Computed properties of CeAg3As2 (P-3m1)

CeAg3As2 was modelled from LaAg3Sb2 (P-3m1) by replacing La by Ce, then replacing Sb by As.

PBEsol: plane-wave DFT (VASP), gave the structure
r2SCAN+SOC: meta-GGA DFT (VASP), at the PBEsol geometry
SevenNet-0: machine-learned potential, relaxed for itself
r2SCAN: meta-GGA DFT (GPAW), relaxed for itself

Computing times, on virtual CPUs of a shared Intel Xeon server
Method | k-points | One run
PBEsol (VASP) | 9×9×5 | not given
r2SCAN (GPAW) | 9×9×5 | 4.4 min on 8 CPUs
r2SCAN+SOC (VASP) | 9×9×5 | not given
rMS-RPBEl (VASP) | 9×9×5 | not given
HSE06 (VASP) | 8×8×6 | not given
SevenNet-0 | n/a | under 1 s on 1 CPU
One run is the wall time to compute the 6-atom cell from scratch, at fixed geometry with those k-points, plus any analysis of its bands, orbitals and charges, which differs between methods. HSE06 (VASP) takes its exact exchange from every second k-point along each axis.

The density of states is a broadened average over interpolated bands, and can be 20% or more from the value at the Fermi level itself. The spins were started parallel, and another order may lie lower.

Formation energy (eV/atom): PBEsol gives −0.405, SevenNet-0 gives −0.425, r2SCAN gives −0.486
Spin moment per atom (μB): PBEsol gives 0.15, r2SCAN+SOC gives 0.16, r2SCAN gives 0.16
Volume per atom (Å³): PBEsol gives 19.52, SevenNet-0 gives 20.60, r2SCAN gives 20.60
Density of states at E_F (states/eV per atom): PBEsol gives 1.56, r2SCAN+SOC gives 1.01, r2SCAN gives 1.53

It has no band gap in PBEsol, and the states at the Fermi level are mainly Ce f. In GPAW, PBEsol gives a density of states at E_F of 1.96 states/eV per atom. rMS-RPBEl in the program VASP disagrees on the density of states at E_F, giving 0.38 states/eV per atom.

At 0 K, SevenNet-0 finds almost no stiffness against one strain.

The crystal is trigonal (P-3m1). Its primitive cell in extended XYZ format, in Å:
6
Lattice="3.8061 2.1974 0 -3.8061 2.1974 0 0 0 7.0033" pbc="T T T"
Ag 0 0 3.502
Ag -1.269 2.197 2.319
Ag 1.269 2.197 4.684
As -1.269 2.197 5.419
As 1.269 2.197 1.585
Ce 0 0 0